Relaxed structures: WVO4

Biaxial strain was applied to WVO4 in the (001) plane. Positive strain is tensile. Indices refer to the conventional cell of the ordered crystal (Cmmm). On the tetragonal axes of the simpler crystal in which V and W aren't told apart, (001) is of the type {001}. The atoms and the rest of the lattice relaxed, so that the only stress is the imposed one.

WVO4 (Cmmm), relaxed in LDA (Quantum ESPRESSO):
{"group": "Cmmm", "cell": {"a": 6.582, "b": 6.72, "c": 2.705}, "sites": [["O", "4g", 0.207, 0.5, 0], ["O", "4j", 0, 0.2172, 0.5], ["V", "2c", 0, 0.5, 0.5], ["W", "2a", 0, 0, 0]]}

WVO4 (Cmmm), -2% biaxial strain in the (001) plane, relaxed in LDA (Quantum ESPRESSO):
{"group": "Cmmm", "cell": {"a": 6.451, "b": 6.586, "c": 2.757}, "sites": [["O", "4g", 0.2044, 0.5, 0], ["O", "4j", 0, 0.2157, 0.5], ["V", "2c", 0, 0.5, 0.5], ["W", "2a", 0, 0, 0]]}

WVO4 (Cmmm), -1% biaxial strain in the (001) plane, relaxed in LDA (Quantum ESPRESSO):
{"group": "Cmmm", "cell": {"a": 6.517, "b": 6.654, "c": 2.729}, "sites": [["O", "4g", 0.2058, 0.5, 0], ["O", "4j", 0, 0.2166, 0.5], ["V", "2c", 0, 0.5, 0.5], ["W", "2a", 0, 0, 0]]}

WVO4 (Cmmm), +1% biaxial strain in the (001) plane, relaxed in LDA (Quantum ESPRESSO):
{"group": "Cmmm", "cell": {"a": 6.649, "b": 6.788, "c": 2.684}, "sites": [["O", "4g", 0.2081, 0.5, 0], ["O", "4j", 0, 0.2173, 0.5], ["V", "2c", 0, 0.5, 0.5], ["W", "2a", 0, 0, 0]]}

WVO4 (Cmmm), +2% biaxial strain in the (001) plane, relaxed in LDA (Quantum ESPRESSO):
{"group": "Cmmm", "cell": {"a": 6.714, "b": 6.855, "c": 2.665}, "sites": [["O", "4g", 0.2089, 0.5, 0], ["O", "4j", 0, 0.2175, 0.5], ["V", "2c", 0, 0.5, 0.5], ["W", "2a", 0, 0, 0]]}

WVO4 (Cmmm), +2% biaxial strain in the (001) plane, other dimensions held, relaxed in LDA (Quantum ESPRESSO):
{"group": "Cmmm", "cell": {"a": 6.714, "b": 6.855, "c": 2.705}, "sites": [["O", "4g", 0.2082, 0.5, 0], ["O", "4j", 0, 0.2159, 0.5], ["V", "2c", 0, 0.5, 0.5], ["W", "2a", 0, 0, 0]]}
